Relaxed structures: Hf2PdNi3Al2

One point defect at a time was put into Hf2PdNi3Al2: Ni-on-Al antisite (next to 6 Ni); Hf-on-Pd antisite; Pd interstitial. The perfect cell has 32 atoms. Its lattice was held, and the atoms relaxed.

Hf2PdNi3Al2 (P3m1), relaxed in r2SCAN+rVV10:
{"group": "P3m1", "cell": {"a": 4.089, "c": 8.15}, "sites": [["Al", "1c", "2/3", "1/3", 0.2779], ["Al", "1c", "2/3", "1/3", 0.7566], ["Hf", "1a", 0, 0, 0.9997], ["Hf", "1b", "1/3", "2/3", 0.517], ["Ni", "1a", 0, 0, 0.3515], ["Ni", "1a", 0, 0, 0.676], ["Ni", "1b", "1/3", "2/3", 0.8386], ["Pd", "1b", "1/3", "2/3", 0.1716]]}

A neutral Ni-on-Al antisite (next to 6 Ni) in Hf2PdNi3Al2 (P3m1), 32-atom cell, relaxed in r2SCAN:
{"group": "P3m1", "cell": {"a": 8.199, "c": 8.179}, "sites": [["Al", "1c", "2/3", "1/3", 0.2714], ["Al", "3d", 0.1671, 0.3341, 0.2807], ["Al", "3d", 0.1671, 0.3341, 0.7551], ["Hf", "1a", 0, 0, 0.5171], ["Hf", "1b", "1/3", "2/3", 0.9994], ["Hf", "3d", 0.3409, 0.1704, 0.9962], ["Hf", "3d", 0.5068, 0.0135, 0.5201], ["Ni", "1a", 0, 0, 0.8376], ["Ni", "1b", "1/3", "2/3", 0.3553], ["Ni", "1b", "1/3", "2/3", 0.675], ["Ni", "1c", "2/3", "1/3", 0.7596], ["Ni", "3d", 0.0006, 0.5003, 0.8363], ["Ni", "3d", 0.3327, 0.1664, 0.6792], ["Ni", "3d", 0.3333, 0.1666, 0.3505], ["Pd", "1a", 0, 0, 0.1688], ["Pd", "3d", 0.0013, 0.5006, 0.1724]]}

A neutral Ni-on-Al antisite (next to 6 Ni) in Hf2PdNi3Al2 (P3m1), 32-atom cell, relaxed in PBEsol:
{"group": "P3m1", "cell": {"a": 8.189, "c": 8.099}, "sites": [["Al", "1c", "2/3", "1/3", 0.2706], ["Al", "3d", 0.167, 0.3339, 0.2801], ["Al", "3d", 0.1671, 0.3341, 0.7554], ["Hf", "1a", 0, 0, 0.5169], ["Hf", "1b", "1/3", "2/3", 0.0001], ["Hf", "3d", 0.3414, 0.1707, 0.9968], ["Hf", "3d", 0.507, 0.014, 0.5202], ["Ni", "1a", 0, 0, 0.8382], ["Ni", "1b", "1/3", "2/3", 0.3551], ["Ni", "1b", "1/3", "2/3", 0.6741], ["Ni", "1c", "2/3", "1/3", 0.7597], ["Ni", "3d", 0.0006, 0.5003, 0.8371], ["Ni", "3d", 0.3324, 0.1662, 0.6782], ["Ni", "3d", 0.3332, 0.1666, 0.3504], ["Pd", "1a", 0, 0, 0.1687], ["Pd", "3d", 0.0014, 0.5007, 0.1725]]}

A neutral Ni-on-Al antisite (next to 6 Ni) in Hf2PdNi3Al2 (P3m1), 32-atom cell, relaxed in r2SCAN+rVV10:
{"group": "P3m1", "cell": {"a": 8.179, "c": 8.15}, "sites": [["Al", "1a", 0, 0, 0.2714], ["Al", "3d", 0.5004, 0.0008, 0.2808], ["Al", "3d", 0.5004, 0.0008, 0.7551], ["Hf", "1b", "1/3", "2/3", 0.5171], ["Hf", "1c", "2/3", "1/3", 0.9995], ["Hf", "3d", 0.1629, 0.3258, 0.9964], ["Hf", "3d", 0.3198, 0.1599, 0.5201], ["Ni", "1a", 0, 0, 0.7598], ["Ni", "1b", "1/3", "2/3", 0.8377], ["Ni", "1c", "2/3", "1/3", 0.3554], ["Ni", "1c", "2/3", "1/3", 0.6747], ["Ni", "3d", 0.1667, 0.3334, 0.3505], ["Ni", "3d", 0.1669, 0.3338, 0.6789], ["Ni", "3d", 0.3338, 0.1669, 0.8364], ["Pd", "1b", "1/3", "2/3", 0.1687], ["Pd", "3d", 0.3347, 0.1673, 0.1723]]}

A neutral Hf-on-Pd antisite in Hf2PdNi3Al2 (P3m1), 32-atom cell, relaxed in r2SCAN:
{"group": "P3m1", "cell": {"a": 8.199, "c": 8.179}, "sites": [["Al", "1a", 0, 0, 0.2868], ["Al", "1a", 0, 0, 0.7372], ["Al", "3d", 0.0022, 0.5011, 0.7611], ["Al", "3d", 0.5089, 0.0179, 0.2978], ["Hf", "1b", "1/3", "2/3", 0.1724], ["Hf", "1b", "1/3", "2/3", 0.5264], ["Hf", "1c", "2/3", "1/3", 0.0014], ["Hf", "3d", 0.1525, 0.305, 0.9852], ["Hf", "3d", 0.3321, 0.1661, 0.5183], ["Ni", "1b", "1/3", "2/3", 0.8586], ["Ni", "1c", "2/3", "1/3", 0.3639], ["Ni", "1c", "2/3", "1/3", 0.6825], ["Ni", "3d", 0.1674, 0.3348, 0.6697], ["Ni", "3d", 0.1716, 0.3432, 0.3382], ["Ni", "3d", 0.3328, 0.1664, 0.8337], ["Pd", "3d", 0.3354, 0.1677, 0.1714]]}

A neutral Hf-on-Pd antisite in Hf2PdNi3Al2 (P3m1), 32-atom cell, relaxed in PBEsol:
{"group": "P3m1", "cell": {"a": 8.189, "c": 8.099}, "sites": [["Al", "1a", 0, 0, 0.2857], ["Al", "1a", 0, 0, 0.7381], ["Al", "3d", 0.002, 0.501, 0.7618], ["Al", "3d", 0.5085, 0.0169, 0.2966], ["Hf", "1b", "1/3", "2/3", 0.1713], ["Hf", "1b", "1/3", "2/3", 0.526], ["Hf", "1c", "2/3", "1/3", 0.0024], ["Hf", "3d", 0.153, 0.3061, 0.9868], ["Hf", "3d", 0.3325, 0.1663, 0.5179], ["Ni", "1b", "1/3", "2/3", 0.8568], ["Ni", "1c", "2/3", "1/3", 0.3629], ["Ni", "1c", "2/3", "1/3", 0.6819], ["Ni", "3d", 0.1672, 0.3345, 0.6688], ["Ni", "3d", 0.1709, 0.3419, 0.3392], ["Ni", "3d", 0.333, 0.1665, 0.8344], ["Pd", "3d", 0.3351, 0.1676, 0.1714]]}

A neutral Hf-on-Pd antisite in Hf2PdNi3Al2 (P3m1), 32-atom cell, relaxed in r2SCAN+rVV10:
{"group": "P3m1", "cell": {"a": 8.179, "c": 8.15}, "sites": [["Al", "1a", 0, 0, 0.2868], ["Al", "1a", 0, 0, 0.7374], ["Al", "3d", 0.0022, 0.5011, 0.7612], ["Al", "3d", 0.5088, 0.0176, 0.2977], ["Hf", "1b", "1/3", "2/3", 0.1719], ["Hf", "1b", "1/3", "2/3", 0.526], ["Hf", "1c", "2/3", "1/3", 0.0017], ["Hf", "3d", 0.1526, 0.3052, 0.9856], ["Hf", "3d", 0.3321, 0.1661, 0.5183], ["Ni", "1b", "1/3", "2/3", 0.8581], ["Ni", "1c", "2/3", "1/3", 0.3636], ["Ni", "1c", "2/3", "1/3", 0.6821], ["Ni", "3d", 0.1674, 0.3348, 0.6695], ["Ni", "3d", 0.1715, 0.3429, 0.3384], ["Ni", "3d", 0.3328, 0.1664, 0.8339], ["Pd", "3d", 0.3354, 0.1677, 0.1714]]}

A neutral Pd interstitial in Hf2PdNi3Al2 (P3m1), 32-atom cell, relaxed in r2SCAN:
{"group": "P3m1", "cell": {"a": 8.199, "c": 8.179}, "sites": [["Al", "1c", "2/3", "1/3", 0.3214], ["Al", "1c", "2/3", "1/3", 0.7164], ["Al", "3d", 0.1682, 0.3363, 0.7553], ["Al", "3d", 0.1683, 0.3367, 0.277], ["Hf", "1a", 0, 0, 0.5165], ["Hf", "1b", "1/3", "2/3", 0.0018], ["Hf", "3d", 0.0102, 0.5051, 0.5182], ["Hf", "3d", 0.3044, 0.1522, 0.9955], ["Ni", "1a", 0, 0, 0.8277], ["Ni", "1b", "1/3", "2/3", 0.3478], ["Ni", "1b", "1/3", "2/3", 0.6805], ["Ni", "3d", 0.3303, 0.1651, 0.6733], ["Ni", "3d", 0.3307, 0.1654, 0.3526], ["Ni", "3d", 0.5016, 0.0032, 0.8412], ["Pd", "1a", 0, 0, 0.1854], ["Pd", "1c", "2/3", "1/3", 0.0144], ["Pd", "3d", 0.5005, 0.0011, 0.1738]]}

A neutral Pd interstitial in Hf2PdNi3Al2 (P3m1), 32-atom cell, relaxed in PBEsol:
{"group": "P3m1", "cell": {"a": 8.189, "c": 8.099}, "sites": [["Al", "1c", "2/3", "1/3", 0.3216], ["Al", "1c", "2/3", "1/3", 0.7128], ["Al", "3d", 0.1683, 0.3365, 0.7559], ["Al", "3d", 0.1684, 0.3369, 0.2762], ["Hf", "1a", 0, 0, 0.5172], ["Hf", "1b", "1/3", "2/3", 0.0022], ["Hf", "3d", 0.0106, 0.5053, 0.5179], ["Hf", "3d", 0.3044, 0.1522, 0.9973], ["Ni", "1a", 0, 0, 0.8287], ["Ni", "1b", "1/3", "2/3", 0.3475], ["Ni", "1b", "1/3", "2/3", 0.6796], ["Ni", "3d", 0.3302, 0.1651, 0.6731], ["Ni", "3d", 0.3307, 0.1654, 0.3528], ["Ni", "3d", 0.5018, 0.0035, 0.8417], ["Pd", "1a", 0, 0, 0.1862], ["Pd", "1c", "2/3", "1/3", 0.0121], ["Pd", "3d", 0.5009, 0.0019, 0.1733]]}

A neutral Pd interstitial in Hf2PdNi3Al2 (P3m1), 32-atom cell, relaxed in r2SCAN+rVV10:
{"group": "P3m1", "cell": {"a": 8.179, "c": 8.15}, "sites": [["Al", "1a", 0, 0, 0.3217], ["Al", "1a", 0, 0, 0.7154], ["Al", "3d", 0.5015, 0.003, 0.7555], ["Al", "3d", 0.5017, 0.0034, 0.277], ["Hf", "1b", "1/3", "2/3", 0.5167], ["Hf", "1c", "2/3", "1/3", 0.0019], ["Hf", "3d", 0.1812, 0.3624, 0.9959], ["Hf", "3d", 0.3438, 0.1719, 0.5181], ["Ni", "1b", "1/3", "2/3", 0.828], ["Ni", "1c", "2/3", "1/3", 0.3477], ["Ni", "1c", "2/3", "1/3", 0.6804], ["Ni", "3d", 0.1679, 0.3359, 0.3525], ["Ni", "3d", 0.1682, 0.3364, 0.6732], ["Ni", "3d", 0.3299, 0.165, 0.8414], ["Pd", "1a", 0, 0, 0.0138], ["Pd", "1b", "1/3", "2/3", 0.1854], ["Pd", "3d", 0.332, 0.166, 0.1736]]}
